Computed properties of Ag4Al3GaTe8 (P1)

This crystal was derived from AgGaTe2 (P21/c) by replacing 75% of the Ga by Al in an ordered pattern.

HSE06: hybrid DFT (VASP), gave the structure
r2SCAN: meta-GGA DFT (VASP), relaxed for itself
PET-OMat-S: machine-learned potential, relaxed for itself

Computing times, on virtual CPUs of a shared Intel Xeon server
Method | k-points | One run
HSE06 (VASP) | 2×2×2 | 6.3 min on 16 CPUs
r2SCAN (VASP) | 3×3×4 | 5 min on 6 CPUs
r2SCAN-L (VASP) | 3×3×4 | 27 min on 4 CPUs
PET-OMat-S | n/a | under 1 s on 1 CPU
One run is the wall time to compute the 16-atom cell from scratch, at fixed geometry with those k-points, plus any analysis of its bands, orbitals and charges, which differs between methods. Semilocal runs correct the energies, forces and stresses of HSE06 (VASP) for a coarse k-mesh, and a single run's time leaves them out.

Spin-orbit coupling is left out of the properties listed below, though the crystal holds Te. The HSE06 k-mesh is coarse, which can put its gap about 0.05 eV off.

The crystal is triclinic (P1). Its primitive cell in fractional coordinates:
a, b, c = 8.397, 8.411, 7.568 Å; α, β, γ = 89.97°, 114.27°, 89.86°
Al 0.3356 0.1327 0.9997
Al 0.6638 0.8667 0.001
Al 0.6643 0.6345 0.5004
Ga 0.3367 0.3657 0.5011
Ag 0.138 0.6189 0.9119
Ag 0.8599 0.3811 0.0869
Ag 0.8637 0.1188 0.5887
Ag 0.1387 0.8812 0.4108
Te 0.1617 0.1617 0.2227
Te 0.8367 0.839 0.7767
Te 0.8375 0.6614 0.2768
Te 0.1621 0.3385 0.7242
Te 0.3224 0.6357 0.3176
Te 0.6797 0.3645 0.6814
Te 0.677 0.1358 0.1822
Te 0.3223 0.8637 0.8178

Property | Method and value
Band gap (eV) | HSE06 gives 1.68, r2SCAN gives 1.16
Formation energy (eV/atom) | HSE06 gives −0.421, r2SCAN gives −0.362, PET-OMat-S gives −0.301
Volume per atom (Å³) | HSE06 gives 30.45, r2SCAN gives 30.08, PET-OMat-S gives 30.99
Bulk modulus (GPa) | PET-OMat-S gives 33
Harmonic-mean electron mass (m_e) | r2SCAN gives 0.148
Harmonic-mean hole mass (m_e) | r2SCAN gives 0.77

PBEsol in the program VASP disagrees on the band gap, giving 0.66 eV.

At 0 K, PET-OMat-S finds no imaginary vibration at the zone centre.